Relaxed structures: MgZnO2

In MgZnO2, one Zn atom in 9 was replaced by Fe, Ni or Cu. All runs used one cell of 36 atoms, in which the atoms and the lattice relaxed.

Fe substituting for Zn in MgZnO2 (P3m1), 1 in 9, spin-polarized, relaxed in PBEsol (VASP):
{"group": "R3m", "cell": {"a": 9.814, "c": 15.394}, "sites": [["Fe", "3a", 0, 0, 0.2239], ["Mg", "9b", 0.1106, 0.5553, 0.0581], ["Mg", "9b", 0.1109, 0.5554, 0.7246], ["Mg", "9b", 0.111, 0.222, 0.7242], ["O", "3a", 0, 0, 0.0953], ["O", "3a", 0, 0, 0.4258], ["O", "3a", 0, 0, 0.76], ["O", "9b", 0.1107, 0.2215, 0.2615], ["O", "9b", 0.111, 0.222, 0.5949], ["O", "9b", 0.111, 0.2221, 0.9289], ["O", "18c", 0.0002, 0.3334, 0.76], ["Zn", "3a", 0, 0, 0.5551], ["Zn", "3a", 0, 0, 0.8886], ["Zn", "18c", 0.0011, 0.334, 0.5554]]}

Ni substituting for Zn in MgZnO2 (P3m1), 1 in 9, spin-polarized, relaxed in PBEsol (VASP):
{"group": "R3m", "cell": {"a": 9.819, "c": 15.291}, "sites": [["Mg", "9b", 0.1105, 0.5553, 0.0569], ["Mg", "9b", 0.1108, 0.2217, 0.724], ["Mg", "9b", 0.111, 0.2219, 0.0604], ["Ni", "3a", 0, 0, 0.2249], ["O", "3a", 0, 0, 0.0973], ["O", "3a", 0, 0, 0.4244], ["O", "3a", 0, 0, 0.7602], ["O", "9b", 0.1103, 0.5551, 0.9264], ["O", "9b", 0.1108, 0.2216, 0.9299], ["O", "9b", 0.1109, 0.2217, 0.5941], ["O", "18c", 0.001, 0.334, 0.4263], ["Zn", "3a", 0, 0, 0.5543], ["Zn", "3a", 0, 0, 0.8895], ["Zn", "18c", 0.0002, 0.3322, 0.8891]]}

Cu substituting for Zn in MgZnO2 (P3m1), 1 in 9, spin-polarized, relaxed in PBEsol (VASP):
{"group": "R3m", "cell": {"a": 9.802, "c": 15.364}, "sites": [["Cu", "3a", 0, 0, 0.2229], ["Mg", "9b", 0.1109, 0.2218, 0.3906], ["Mg", "9b", 0.111, 0.2221, 0.7245], ["Mg", "9b", 0.1111, 0.2222, 0.0588], ["O", "3a", 0, 0, 0.0934], ["O", "3a", 0, 0, 0.4267], ["O", "3a", 0, 0, 0.7605], ["O", "9b", 0.1097, 0.5548, 0.9277], ["O", "9b", 0.111, 0.5555, 0.5957], ["O", "9b", 0.111, 0.5555, 0.2617], ["O", "18c", 0.0005, 0.3334, 0.4267], ["Zn", "3a", 0, 0, 0.5555], ["Zn", "3a", 0, 0, 0.8895], ["Zn", "18c", 0.0002, 0.3331, 0.8888]]}
